Relaxed structures: In3GaAs2Sb2

In In3GaAs2Sb2, every Sb atom was replaced by P or Bi. Each began in the structure of In3GaAs2Sb2, and the atoms and the lattice relaxed within its symmetry.

In3GaAs2Sb2 (Pmm2), relaxed in r2SCAN:
{"group": "Pmm2", "cell": {"a": 4.388, "b": 8.829, "c": 6.238}, "sites": [["As", "1c", 0.5, 0, 0.5251], ["As", "1d", 0.5, 0.5, 0.4905], ["Ga", "1a", 0, 0, 0.7374], ["In", "1b", 0, 0.5, 0.7317], ["In", "2h", 0.5, 0.2421, 0.2678], ["Sb", "2g", 0, 0.2395, 0.9898]]}

In3GaAs2Sb2 (Pmm2), relaxed in r2SCAN+D4:
{"group": "Pmm2", "cell": {"a": 4.37, "b": 8.797, "c": 6.215}, "sites": [["As", "1c", 0.5, 0, 0.5253], ["As", "1d", 0.5, 0.5, 0.4904], ["Ga", "1a", 0, 0, 0.7371], ["In", "1b", 0, 0.5, 0.7319], ["In", "2h", 0.5, 0.2421, 0.268], ["Sb", "2g", 0, 0.2394, 0.9897]]}

In3GaAs2P2 (Pmm2), relaxed in r2SCAN:
{"group": "Pmm2", "cell": {"a": 4.165, "b": 8.323, "c": 5.904}, "sites": [["As", "1c", 0.5, 0, 0.53], ["As", "1d", 0.5, 0.5, 0.4895], ["Ga", "1a", 0, 0, 0.761], ["In", "1b", 0, 0.5, 0.7561], ["In", "2h", 0.5, 0.24, 0.242], ["P", "2g", 0, 0.2367, 0.9896]]}

In3GaAs2P2 (Pmm2), relaxed in PBEsol:
{"group": "Pmm2", "cell": {"a": 4.151, "b": 8.29, "c": 5.882}, "sites": [["As", "1c", 0.5, 0, 0.5299], ["As", "1d", 0.5, 0.5, 0.4896], ["Ga", "1a", 0, 0, 0.761], ["In", "1b", 0, 0.5, 0.7566], ["In", "2h", 0.5, 0.24, 0.2416], ["P", "2g", 0, 0.237, 0.9898]]}

In3GaAs2Bi2 (Pmm2), relaxed in PBEsol:
{"group": "Pmm2", "cell": {"a": 4.423, "b": 8.928, "c": 6.336}, "sites": [["As", "1c", 0.5, 0, 0.5241], ["As", "1d", 0.5, 0.5, 0.4907], ["Bi", "2g", 0, 0.24, 0.9898], ["Ga", "1a", 0, 0, 0.7297], ["In", "1b", 0, 0.5, 0.7253], ["In", "2h", 0.5, 0.2425, 0.2753]]}

In3GaAs2Bi2 (Pmm2), relaxed in r2SCAN+D4:
{"group": "Pmm2", "cell": {"a": 4.426, "b": 8.929, "c": 6.337}, "sites": [["As", "1c", 0.5, 0, 0.5244], ["As", "1d", 0.5, 0.5, 0.4904], ["Bi", "2g", 0, 0.24, 0.9899], ["Ga", "1a", 0, 0, 0.7305], ["In", "1b", 0, 0.5, 0.7251], ["In", "2h", 0.5, 0.2424, 0.2749]]}

In3GaAs2Bi2 (Pmm2), held on the lattice of In3GaAs2Sb2, relaxed in r2SCAN:
{"group": "Pmm2", "cell": {"a": 4.39, "b": 8.84, "c": 6.232}, "sites": [["As", "1c", 0.5, 0, 0.5256], ["As", "1d", 0.5, 0.5, 0.4899], ["Bi", "2g", 0, 0.2398, 0.9898], ["Ga", "1a", 0, 0, 0.7297], ["In", "1b", 0, 0.5, 0.7247], ["In", "2h", 0.5, 0.242, 0.2753]]}

In3GaAs2Bi2 (Pmm2), held on the lattice of In3GaAs2Sb2, relaxed in PBEsol:
{"group": "Pmm2", "cell": {"a": 4.374, "b": 8.803, "c": 6.199}, "sites": [["As", "1c", 0.5, 0, 0.5258], ["As", "1d", 0.5, 0.5, 0.49], ["Bi", "2g", 0, 0.2397, 0.9898], ["Ga", "1a", 0, 0, 0.7284], ["In", "1b", 0, 0.5, 0.7249], ["In", "2h", 0.5, 0.242, 0.2757]]}
